Computed properties of NiHgAsBr (P3m1)

This crystal was built from MgCdAsBr (P3m1; itself made from MgTe by substitution) by replacing Cd by Hg, then replacing Mg by Ni.

Method
Structure relaxed by PBE in the program Quantum ESPRESSO. Relaxed separately: the machine-learned potential SevenNet-l3i5 and PBEsol (VASP).

Computing times, on virtual CPUs of a shared server
Method | k-points | One run
PBE (Quantum ESPRESSO) | 10×10×5 | 2.1 min on 4 CPUs
PBEsol (VASP) | 10×10×5 | not given
MS2 (VASP) | 10×10×5 | not given
SevenNet-l3i5 | n/a | under 1 s on 1 CPU
One run is the wall time to compute the 4-atom cell from scratch, at fixed geometry with those k-points, plus any analysis of its bands, orbitals and charges, which differs between methods.

The cell's proportions changed by 32% as it relaxed. The density of states is a broadened average over interpolated bands, and can be 20% or more from the value at the Fermi level itself. The properties listed below are for a state with no moment on Ni. The formation energy's elemental references include the Br2 molecule. The Fermi velocity is from interpolated bands, which at times puts it 10 to 20% too low.

Structure
The crystal is trigonal, P3m1 (No. 156), with a = 3.733 Å, c = 7.935 Å. Its sites are Ni 1c (2/3, 1/3, 0.496); As 1b (1/3, 2/3, 0.391); Br 1c (2/3, 1/3, 0.793); Hg 1b (1/3, 2/3, 0.060).

Properties
Formation energy (eV/atom): PBE gives −0.157, SevenNet-l3i5 gives −0.175, PBEsol gives −0.163
Volume per atom (Å³): PBE gives 23.94, SevenNet-l3i5 gives 23.47, PBEsol gives 22.35
Bulk modulus (GPa): SevenNet-l3i5 gives 61
Density of states at E_F (states/eV per atom): PBE gives 0.32, PBEsol gives 0.30
Mean Fermi velocity (10⁵ m/s): PBE gives 5.6, PBEsol gives 5.9

It has no band gap in PBE.

Stability
At 0 K, SevenNet-l3i5 finds no imaginary vibration in a supercell of 16 atoms.